Trigonal MgYNi2Bi2 from first principles

This crystal was derived from MgLaNi2As2 (P-3m1) by replacing As by Bi, then replacing La by Y.

How was it computed?
Our DFT code relaxed the cell in r2SCAN, with our DFT code's soft PAW datasets, plane waves to 500 eV, Gaussian smearing of 0.1 eV. A copy was also relaxed with the hybrid HSE06 (our DFT code), PBEsol (our DFT code) and the machine-learned potential PET-OMat-S.

Computing times, on virtual CPUs of a shared AMD EPYC server
Method | k-points | One run
r2SCAN (our DFT code) | 9×9×5 | 51 s on 1 CPU
PBEsol (our DFT code) | 9×9×5 | 29 s on 1 CPU
r2SCAN+rVV10 (VASP) | 9×9×5 | not given
MS0 (VASP) | 9×9×5 | not given
HSE06 (our DFT code) | 7×7×4 | 80 s on 4 CPUs
PET-OMat-S | n/a | under 1 s on 1 CPU
PBEsol+DMFT (w2dynamics) | 10×10×6 | not given
One run is the wall time to compute the 6-atom cell from scratch, at fixed geometry with those k-points, plus any analysis of its bands, orbitals and charges, which differs between methods. DMFT's k-points and times are for primitive cells, which can have fewer atoms, and one run covers its bands and all the iterations of its loop.

A machine-learned potential finds that this structure, once disturbed, distorts and gains at least 14 meV per atom. The properties listed below are for a state with no moment on Ni. HSE06 tends to make a metal's bands too wide and its moments too large, so a GGA is often nearer to measurement. The density of states is a broadened average over interpolated bands, and can be 20% or more from the value at the Fermi level itself.

Where are the atoms?
The crystal is trigonal (P-3m1). Its primitive cell in POSCAR format:
MgYNi2Bi2
1.0
4.4496 0 0
-2.2248 3.8535 0
0 0 7.0595
Mg Ni Bi Y
1 2 2 1
Direct
0 0 0.5
0.3333 0.6667 0.3372
0.6667 0.3333 0.6628
0.3333 0.6667 0.7402
0.6667 0.3333 0.2598
0 0 0

What does the calculation predict?
Property | r2SCAN | HSE06 | PBEsol | PET-OMat-S
Formation energy (eV/atom) | −0.332 | −0.450 | −0.344 | −0.287
Volume per atom (Å³) | 20.17 | 20.00 | 19.67 | 20.46
Bulk modulus (GPa) | n/a | 84 | 86 | 75
Density of states at E_F (states/eV per atom) | 0.43 | 0.33 | 0.42 | n/a
Shear modulus (GPa) | n/a | 31 | 30 | 24
Debye temperature from elasticity (K) | n/a | 227 | 226 | 201
Highest phonon at Γ (cm⁻¹) | 239 | 248 | 245 | 229

It has no band gap in r2SCAN. It has none in HSE06 either. Dynamical mean-field theory (PBEsol+DMFT in w2dynamics; U = 8.5 eV and J = 0.93 eV on Ni d) describes the paramagnet at 600 K. Such results depend on U and J. The paramagnet is a Fermi liquid. It has a mass enhancement of 1.2 and no large unscreened d moment.

What is known of its stability?
At 0 K, r2SCAN finds no imaginary vibration at the zone centre, though PET-OMat-S finds a vibration that is very soft or unstable.